Magnetic moments of Mg3VRhO6 (R-3c)

The starting structure is that of Ca3RhFeO6 (R-3c), with Fe replaced by V, and Ca replaced by Mg.

Method
VASP relaxed the atoms and the lattice in PBE+U, with PBE PAW potentials (O, Mg, V_pv, Rh_pv), a 520 eV cutoff, Gaussian smearing of 0.05 eV, U = 3.25 eV on V d and 4×4×4 k-points along the computed cell's own vectors. r2SCAN was run once at that geometry, with no U, from the same starting spins. The spins are collinear and spin–orbit coupling is left out, so no moment has an orbital part. An atom's moment is the part within a sphere round it, so the atoms' moments needn't add up to the cell's. In a test, such moments on V to Ni lay typically 0.2 to 0.4 μB from measured ordered moments. In a test, a search of spin orders like the one below ended with antiparallel spins for three in four known antiferromagnets, and with parallel ones for seven in eight ferromagnets.

Computing times, on virtual CPUs of a shared Intel Xeon server
Method | k-points | Work | Runs | Total CPU time
PBE+U (VASP) | 4×4×4 | 1 cell of 22 atoms, relaxed | 3 | 23 min
r2SCAN (VASP) | 4×4×4 | 1 cell of 22 atoms, fixed geometry | 1 | 22 min
A total includes any relaxation, mostly from another method's geometry, and further runs for band edges, spin states, other properties or references, whose cells and meshes can differ.

A machine-learned potential finds that the relaxed structure, once disturbed, distorts and gains about 107 meV per atom or more. The PBE+U formation energy is against the pure elements, each relaxed by the same method but with no U on V. It includes the fitted corrections of Wang et al. (2021) that the Materials Project uses: −0.687 eV for each O and −1.700 eV for each V. In a test on known compounds, such values lay typically 0.05 eV per atom from measured enthalpies, and over 0.18 in one case of ten. It doesn't show whether the crystal is stable against other compounds.

Structure
The crystal is trigonal, R-3c (No. 167, hexagonal axes), with a = 9.282 Å, c = 10.279 Å. These and the sites are of the conventional cell, and the computed one has 22 atoms.

Element | Site | Position | Spin moment in PBE+U (μB) | Spin moment in r2SCAN (μB)
O | 36f | 0.1992, 0.0794, 0.1170 | −0.01 | 0.00
Mg | 18e | 0, 0.3117, 1/4 | 0.00 | 0.00
V | 6a | 0, 0, 1/4 | 1.95 | 1.91
Rh | 6b | 0, 0, 0 | −0.05 | −0.05

Results
Property | Method and value
Net spin moment of the 22-atom cell | PBE+U gives 4.00 μB, r2SCAN gives 4.00 μB
Formation energy | PBE+U gives −2.236 eV/atom
Volume | PBE+U gives 11.62 Å³ per atom

In PBE+U the state given has parallel spins, and a gap at the computed k-points. Its spins started with sizes of 3 μB on V and 1 μB on Rh. The crystal was first relaxed from a start with parallel spins, and one other pattern of signs was then tried at that geometry. The first state is the one given. The other had antiparallel spins that cancel, and lay within 1 meV per atom of V of it, above or below. So small a difference leaves the true order open. The relaxation kept the symmetry of the atoms and their starting spins. Any distortions of under 0.02 Å were then averaged out.